Relaxed structures: NiSe

The outermost plane of Se on both faces of a (110) film of NiSe was replaced by S or Te. The film has 16 atoms in its cell. They relaxed, at the in-plane lattice that an earlier step gave it.

A (110) film of NiSe, about 9 Å thick, relaxed in PBEsol:
16
Lattice="3.5576 0 0 0 9.0901 0 0 0 21.3608" pbc="T T F"
Se 1.779 0 6.501
Ni 0 4.545 7.336
Ni 1.779 1.238 8.346
Ni 1.779 7.852 8.346
Se 0 2.63 8.4
Se 0 6.461 8.4
Ni 0 4.545 9.713
Se 1.779 0 10.263
Se 1.779 4.545 11.098
Ni 0 0 11.648
Se 0 1.916 12.96
Ni 1.779 3.307 13.014
Ni 1.779 5.783 13.014
Se 0 7.175 12.96
Ni 0 0 14.025
Se 1.779 4.545 14.86

A (110) film of NiSe, about 9 Å thick, with S for the outermost Se, relaxed in PBEsol:
16
Lattice="3.5576 0 0 0 9.0901 0 0 0 21.3589" pbc="T T F"
S 1.779 0 6.651
Ni 0 4.545 7.335
Ni 1.779 1.231 8.329
Ni 1.779 7.859 8.329
Se 0 2.631 8.399
Se 0 6.459 8.399
Ni 0 4.545 9.714
Se 1.779 0 10.265
Se 1.779 4.545 11.094
Ni 0 0 11.645
Se 0 1.914 12.959
Ni 1.779 3.314 13.03
Ni 1.779 5.776 13.03
Se 0 7.176 12.959
Ni 0 0 14.024
S 1.779 4.545 14.708

A (110) film of NiSe, about 9 Å thick, with Te for the outermost Se, relaxed in PBEsol:
16
Lattice="3.5576 0 0 0 9.0901 0 0 0 21.3589" pbc="T T F"
Te 1.779 0 6.268
Ni 0 4.545 7.331
Ni 1.779 1.246 8.351
Se 0 2.634 8.401
Se 0 6.456 8.401
Ni 1.779 7.844 8.351
Ni 0 4.545 9.715
Se 1.779 0 10.256
Se 1.779 4.545 11.103
Ni 0 0 11.644
Se 0 1.911 12.958
Ni 1.779 3.299 13.008
Ni 1.779 5.791 13.008
Se 0 7.179 12.958
Ni 0 0 14.028
Te 1.779 4.545 15.091
